Orthorhombic Bi2VO5 from first principles

This crystal was derived from Bi2TiO5 (Cmc21) by replacing Ti by V.

Method
The geometry is from PBEsol (our DFT code, 420 eV cutoff) under symmetry constraints. Values from the machine-learned potential PET-OMat-S and r2SCAN (our DFT code) follow a separate relaxation.

Computing times, on virtual CPUs of a shared AMD EPYC server
Method | k-points | One run
PBEsol (our DFT code) | 6×6×6 | 2.8 min on 1 CPU
r2SCAN (our DFT code) | 6×6×6 | 1.7 min on 2 CPUs
HSE06 (VASP) | 4×4×3 | not given
PET-OMat-S | n/a | under 1 s on 1 CPU
One run is the wall time to compute the 16-atom cell from scratch, at fixed geometry with those k-points, plus any analysis of its bands, orbitals and charges, which differs between methods.

PBEsol often misses the gap of magnetic compounds like this one. The density of states is a broadened average over interpolated bands, and can be 20% or more from the value at the Fermi level itself. The spins were started parallel, and another order may lie lower.

Structure
{"space_group": "Cmc21 (No. 36)", "abc_angstrom": [15.551, 5.607, 5.523], "angles": [90, 90, 90], "sites": [["O", "4a", 0, 0.4499, 0.2569], ["O", "8b", 0.0944, 0.1482, 0.6027], ["O", "8b", 0.2507, 0.0157, 0.2682], ["V", "4a", 0, 0.6925, 0.0467], ["Bi", "8b", 0.3307, 0.286, 0.4906]]}

Properties
Property | PBEsol | PET-OMat-S | r2SCAN
Formation energy (eV/atom) | −1.711 | n/a | −1.814
Spin moment per atom (μB) | 0.12 | n/a | 0.12
Volume per atom (Å³) | 15.05 | 15.45 | 15.41
Bulk modulus (GPa) | n/a | 46 | n/a
Density of states within 0.4 eV of E_F (states/eV per atom) | 0.27 | n/a | 0.16
Highest phonon at Γ (cm⁻¹) | 755 | 804 | n/a

It has no band gap in PBEsol, and the states at the Fermi level are mainly V d. The hybrid HSE06 in our DFT code has no result, as its electronic state failed the program's own checks.

Stability
At 0 K, PBEsol finds no imaginary vibration at the zone centre, though r2SCAN finds it unstable, with imaginary vibration at the zone centre (down to 209i cm⁻¹).